Crystal record: Ir8Ga (I4/mmm)

This crystal was modelled from Co8Ga (I4/mmm) by replacing Co by Ir.

Structure relaxed by r2SCAN in the program VASP. Also run on that structure: the hybrid HSE06 (VASP). Relaxed separately: the machine-learned potential MACE-MPA-0 and GAM (VASP).

Computing times, on virtual CPUs of a shared Intel Xeon server
Method | k-points | One run
r2SCAN (VASP) | 9×9×9 | not given
r2SCAN (GPAW) | 9×9×9 | 7.4 min on 8 CPUs
GAM (VASP) | 9×9×9 | not given
HSE06 (VASP) | 8×8×8 | not given
MACE-MPA-0 | n/a | under 1 s on 1 CPU
One run is the wall time to compute the 9-atom cell from scratch, at fixed geometry with those k-points, plus any analysis of its bands, orbitals and charges, which differs between methods. HSE06 (VASP) takes its exact exchange from every second k-point along each axis.

HSE06 tends to make a metal's bands too wide and its moments too large, so a GGA is often nearer to measurement. GAM is a nonseparable gradient functional of the Minnesota family, made for molecules, including those with transition metals. The density of states is a broadened average over interpolated bands, and can be 20% or more from the value at the Fermi level itself.

data_Ir8Ga
_symmetry_space_group_name_H-M 'I4/mmm'
_symmetry_Int_Tables_number 139
_cell_length_a 8.166
_cell_length_b 8.166
_cell_length_c 3.871
_cell_angle_alpha 90
_cell_angle_beta 90
_cell_angle_gamma 90
loop_
_atom_site_label
_atom_site_fract_x
_atom_site_fract_y
_atom_site_fract_z
Ir1 0.3297 0.3297 0
Ir2 0 0.3318 0
Ga1 0 0 0

At 0 K, MACE-MPA-0 finds no imaginary vibration in a supercell of 72 atoms.

Method | Formation energy (eV/atom) | Volume per atom (Å³) | Bulk modulus (GPa) | Density of states at E_F (states/eV per atom)
r2SCAN | −0.001 | 14.34 | n/a | 1.07
HSE06 | n/a | n/a | n/a | 0.75
MACE-MPA-0 | −0.036 | 14.44 | 368 | n/a
GAM | −0.059 | 14.41 | n/a | 1.24

It has no band gap in r2SCAN, and the states at the Fermi level are mainly Ir d. It has none in HSE06 either.